Relaxed structures: Ba2AlTaO6

One point defect at a time was put into Ba2AlTaO6: O vacancy; Ta-on-Al antisite; H interstitial. The perfect cell has 40 atoms. Its lattice was held, and the atoms relaxed.

Ba2AlTaO6 (Fm-3m), relaxed in r2SCAN+D3(BJ):
{"group": "Fm-3m", "cell": {"a": 7.951}, "sites": [["Al", "4a", 0, 0, 0], ["Ba", "8c", 0.25, 0.25, 0.25], ["O", "24e", 0, 0, 0.2477], ["Ta", "4b", 0, 0, 0.5]]}

A neutral O vacancy in Ba2AlTaO6 (Fm-3m), 40-atom cell, relaxed in r2SCAN:
{"group": "P4mm", "cell": {"a": 7.974, "c": 7.974}, "sites": [["Al", "1a", 0, 0, 0.999], ["Al", "1b", 0.5, 0.5, 0.0023], ["Al", "2c", 0, 0.5, 0.5003], ["Ba", "4d", 0.2484, 0.2484, 0.2492], ["Ba", "4d", 0.2517, 0.2517, 0.7501], ["O", "1a", 0, 0, 0.2484], ["O", "1a", 0, 0, 0.7525], ["O", "1b", 0.5, 0.5, 0.2419], ["O", "2c", 0, 0.5, 0.2537], ["O", "2c", 0, 0.5, 0.7473], ["O", "4e", 0, 0.2479, 0.0002], ["O", "4e", 0, 0.2523, 0.5003], ["O", "4f", 0.2503, 0.5, 0.5012], ["O", "4f", 0.2513, 0.5, 0.0008], ["Ta", "1a", 0, 0, 0.5022], ["Ta", "1b", 0.5, 0.5, 0.4925], ["Ta", "2c", 0, 0.5, 0.9995]]}

A neutral O vacancy in Ba2AlTaO6 (Fm-3m), 40-atom cell, relaxed in PBEsol:
{"group": "P4mm", "cell": {"a": 7.938, "c": 7.938}, "sites": [["Al", "1a", 0, 0, 0.9992], ["Al", "1b", 0.5, 0.5, 0.9982], ["Al", "2c", 0, 0.5, 0.5005], ["Ba", "4d", 0.2484, 0.2484, 0.2488], ["Ba", "4d", 0.2514, 0.2514, 0.7501], ["O", "1a", 0, 0, 0.2481], ["O", "1a", 0, 0, 0.7528], ["O", "1b", 0.5, 0.5, 0.2427], ["O", "2c", 0, 0.5, 0.2542], ["O", "2c", 0, 0.5, 0.7471], ["O", "4e", 0, 0.2476, 0.0004], ["O", "4e", 0, 0.2526, 0.5003], ["O", "4f", 0.2501, 0.5, 0.502], ["O", "4f", 0.2515, 0.5, 0.0011], ["Ta", "1a", 0, 0, 0.502], ["Ta", "1b", 0.5, 0.5, 0.4915], ["Ta", "2c", 0, 0.5, 0.9995]]}

A neutral O vacancy in Ba2AlTaO6 (Fm-3m), 40-atom cell, relaxed in r2SCAN+D3(BJ):
{"group": "P4mm", "cell": {"a": 7.951, "c": 7.951}, "sites": [["Al", "1a", 0, 0, 0.9992], ["Al", "1b", 0.5, 0.5, 0.0018], ["Al", "2c", 0, 0.5, 0.5004], ["Ba", "4d", 0.2485, 0.2485, 0.2492], ["Ba", "4d", 0.2517, 0.2517, 0.7501], ["O", "1a", 0, 0, 0.2482], ["O", "1a", 0, 0, 0.7527], ["O", "1b", 0.5, 0.5, 0.2419], ["O", "2c", 0, 0.5, 0.2539], ["O", "2c", 0, 0.5, 0.7471], ["O", "4e", 0, 0.2477, 0.0002], ["O", "4e", 0, 0.2526, 0.5003], ["O", "4f", 0.2499, 0.5, 0.5014], ["O", "4f", 0.2517, 0.5, 0.0006], ["Ta", "1a", 0, 0, 0.5021], ["Ta", "1b", 0.5, 0.5, 0.4931], ["Ta", "2c", 0, 0.5, 0.9995]]}

A neutral Ta-on-Al antisite in Ba2AlTaO6 (Fm-3m), 40-atom cell, spin-polarized, relaxed in r2SCAN:
{"group": "Pm-3m", "cell": {"a": 7.974}, "sites": [["Al", "3c", 0, 0.5, 0.5], ["Ba", "8g", 0.2528, 0.2528, 0.2528], ["O", "6e", 0, 0, 0.2513], ["O", "6f", 0.2489, 0.5, 0.5], ["O", "12h", 0, 0.2542, 0.5], ["Ta", "1a", 0, 0, 0], ["Ta", "1b", 0.5, 0.5, 0.5], ["Ta", "3d", 0, 0, 0.5]]}

A neutral Ta-on-Al antisite in Ba2AlTaO6 (Fm-3m), 40-atom cell, spin-polarized, relaxed in PBEsol:
{"group": "Pm-3m", "cell": {"a": 7.938}, "sites": [["Al", "3c", 0, 0.5, 0.5], ["Ba", "8g", 0.2527, 0.2527, 0.2527], ["O", "6e", 0, 0, 0.251], ["O", "6f", 0.2485, 0.5, 0.5], ["O", "12h", 0, 0.2543, 0.5], ["Ta", "1a", 0, 0, 0], ["Ta", "1b", 0.5, 0.5, 0.5], ["Ta", "3d", 0, 0, 0.5]]}

A neutral Ta-on-Al antisite in Ba2AlTaO6 (Fm-3m), 40-atom cell, spin-polarized, relaxed in r2SCAN+D3(BJ):
{"group": "Pm-3m", "cell": {"a": 7.951}, "sites": [["Al", "3c", 0, 0.5, 0.5], ["Ba", "8g", 0.2527, 0.2527, 0.2527], ["O", "6e", 0, 0, 0.2513], ["O", "6f", 0.2487, 0.5, 0.5], ["O", "12h", 0, 0.2544, 0.5], ["Ta", "1a", 0, 0, 0], ["Ta", "1b", 0.5, 0.5, 0.5], ["Ta", "3d", 0, 0, 0.5]]}

A neutral H interstitial in Ba2AlTaO6 (Fm-3m), 40-atom cell, relaxed in r2SCAN:
41
Lattice="0 -6.5107 -4.6038 -5.6384 3.2553 -4.6038 5.6384 3.2553 -4.6038" pbc="T T T"
Ba -0.007 0.028 -10.36
O -1.397 -2.424 -10.306
O 2.806 0.01 -10.335
Al -0.083 -3.215 -9.078
Ba -0.056 3.288 -8.161
O -4.234 -4.05 -8.054
O -1.383 -4.033 -8.064
O 4.253 -4.039 -8.065
O 1.438 0.849 -8.066
O -1.414 0.856 -8.062
O 1.377 -4.026 -8.041
Ba -2.824 -1.574 -8.042
O -0.003 -1.622 -8.049
Ba 2.837 -1.614 -8.038
O 2.799 3.255 -8.032
Ta -2.75 -4.831 -6.954
Ta 2.817 -4.856 -6.884
Ta 0.02 0.045 -6.899
H 1.121 3.125 -6.068
Ba -2.815 1.655 -5.776
O 0.072 1.751 -5.755
O -1.4 -5.686 -5.741
O 1.392 -5.686 -5.725
Ba 0.019 -3.216 -5.721
O 2.825 -3.206 -5.727
O -4.202 -0.804 -5.74
O -1.416 -0.773 -5.718
O 1.438 -0.791 -5.733
O 4.221 -0.815 -5.745
Ba 2.923 1.569 -5.728
O 1.344 4.012 -5.715
Al 0.013 -6.484 -4.601
Al -2.819 -1.601 -4.585
Al 2.825 -1.616 -4.602
O 0.01 -4.887 -3.468
O -1.416 -2.412 -3.465
O 1.443 -2.409 -3.471
Ba 0.033 0.01 -3.45
O 2.825 0.001 -3.459
Ta 0.023 -3.242 -2.321
O 0.019 -1.586 -1.144

A neutral H interstitial in Ba2AlTaO6 (Fm-3m), 40-atom cell, relaxed in PBEsol:
41
Lattice="0 -6.4817 -4.5832 -5.6133 3.2408 -4.5832 5.6133 3.2408 -4.5832" pbc="T T T"
O -1.391 -2.41 -10.255
Ba -0.007 0.028 -10.315
O 2.791 0.011 -10.285
Al -0.083 -3.193 -9.031
Ba -0.053 3.277 -8.13
O -4.22 -4.032 -8.02
O -1.38 -4.018 -8.026
O 1.369 -4.003 -8.002
O 4.235 -4.02 -8.03
Ba -2.812 -1.568 -8.006
O -0.001 -1.609 -8.011
Ba 2.826 -1.607 -8.003
O 1.434 0.846 -8.033
O -1.407 0.857 -8.026
O 2.789 3.237 -8.002
Ta -2.749 -4.819 -6.916
Ta 2.805 -4.833 -6.853
Ta 0.023 0.047 -6.87
H 1.072 3.058 -6.026
O -1.393 -5.664 -5.711
O 1.385 -5.66 -5.699
Ba 0.018 -3.202 -5.696
O 2.814 -3.189 -5.701
O -4.18 -0.8 -5.715
O -1.407 -0.763 -5.691
O 1.434 -0.784 -5.705
O 4.203 -0.81 -5.721
Ba 2.917 1.563 -5.705
Ba -2.802 1.651 -5.749
O 0.088 1.762 -5.737
O 1.34 3.979 -5.702
Al 0.013 -6.455 -4.58
Al -2.805 -1.594 -4.567
Al 2.814 -1.605 -4.581
O 0.011 -4.866 -3.454
O -1.409 -2.4 -3.453
O 1.439 -2.396 -3.457
Ba 0.034 0.013 -3.434
O 2.814 0.002 -3.445
Ta 0.025 -3.227 -2.312
O 0.021 -1.576 -1.14

A neutral H interstitial in Ba2AlTaO6 (Fm-3m), 40-atom cell, relaxed in r2SCAN+D3(BJ):
41
Lattice="0 -6.4917 -4.5903 -5.622 3.2458 -4.5903 5.622 3.2458 -4.5903" pbc="T T T"
O -1.391 -2.418 -10.276
Ba -0.006 0.028 -10.33
O 2.797 0.013 -10.302
Al -0.081 -3.206 -9.052
Ba -0.054 3.279 -8.136
O -4.224 -4.038 -8.032
O -1.378 -4.021 -8.041
O 1.372 -4.013 -8.02
O 4.242 -4.027 -8.042
Ba -2.815 -1.571 -8.018
O -0.002 -1.618 -8.027
Ba 2.828 -1.609 -8.016
O 1.435 0.848 -8.043
O -1.412 0.854 -8.04
O 2.791 3.243 -8.01
Ta -2.744 -4.818 -6.932
Ta 2.809 -4.842 -6.864
Ta 0.02 0.045 -6.879
H 1.113 3.111 -6.048
Ba -2.806 1.649 -5.757
O -1.395 -5.671 -5.722
O 1.387 -5.669 -5.708
Ba 0.018 -3.207 -5.706
O 2.817 -3.196 -5.71
O -4.188 -0.802 -5.722
O -1.413 -0.771 -5.7
O 1.436 -0.789 -5.715
O 4.208 -0.813 -5.729
Ba 2.914 1.566 -5.713
O 0.072 1.749 -5.737
O 1.34 3.999 -5.699
Al 0.013 -6.465 -4.587
Al -2.811 -1.597 -4.573
Al 2.817 -1.61 -4.588
O 0.01 -4.874 -3.459
O -1.413 -2.404 -3.456
O 1.44 -2.401 -3.461
O 2.817 0 -3.45
Ba 0.031 0.011 -3.44
Ta 0.024 -3.233 -2.315
O 0.019 -1.579 -1.14
